Monoclinic W3MoS5Te3 from first principles

W3MoS5Te3 was built from W3MoS5Se3 (Pm; itself made from WS2 by substitution) by replacing Se by Te.

VASP relaxed the cell in rev-vdW-DF2, with PBE PAW potentials (S, Mo_sv, Te, W_sv), a 450 eV cutoff, Gaussian smearing of 0.02 eV. That geometry also served for G0W0@PBE (VASP), GLLB-SC (GPAW) and the hybrid HSEsol (VASP).

Computing times, on virtual CPUs of a shared server
Method | k-points | One run
rev-vdW-DF2 (VASP) | 5×9×2 | not given
GLLB-SC (GPAW) | 5×9×2 | 4.2 min on 2 CPUs
HSEsol (VASP) | 3×5×1 | not given
G0W0@PBE (VASP) | 2×4×1 | not given
One run is the wall time to compute the 12-atom cell from scratch, at fixed geometry with those k-points, plus any analysis of its bands, orbitals and charges, which differs between methods.

The G0W0@PBE gap is rough, as its k-mesh is coarse. The HSEsol k-mesh misses a band edge, which was reached by a step of 0.15 eV along the rev-vdW-DF2 bands. Spin-orbit coupling is left out of the properties listed below, though the crystal holds Te and W. The formation energy's elemental references include the S8 molecule.

Monoclinic, Pm (No. 6), with a = 5.659 Å, b = 3.301 Å, c = 13.583 Å, β = 92.4°
S 1b (0.150, 1/2, 0.8758), 1b (0.852, 1/2, 0.1348), 1b (0.127, 1/2, 0.6481), 1a (0.374, 0, 0.3534), 1a (0.650, 0, 0.8708)
Te 1b (0.876, 1/2, 0.3893), 1a (0.349, 0, 0.1001), 1a (0.621, 0, 0.6171)
Mo 1a (0.697, 0, 0.2444)
W 1b (0.810, 1/2, 0.7604), 1b (0.195, 1/2, 0.2445), 1a (0.298, 0, 0.7613)

Property | Method and value
Band gap (eV) | rev-vdW-DF2 gives 0.79, G0W0@PBE gives 1.13, GLLB-SC gives 1.20, HSEsol gives 1.24
Formation energy (eV/atom) | rev-vdW-DF2 gives −0.631
Volume per atom (Å³) | rev-vdW-DF2 gives 21.13
Harmonic-mean hole mass (m_e) | GLLB-SC gives 2.51

In rev-vdW-DF2 the gap is indirect. Local-orbital PBE in the program CP2K disagrees on the harmonic-mean hole mass, giving 1.56 m_e.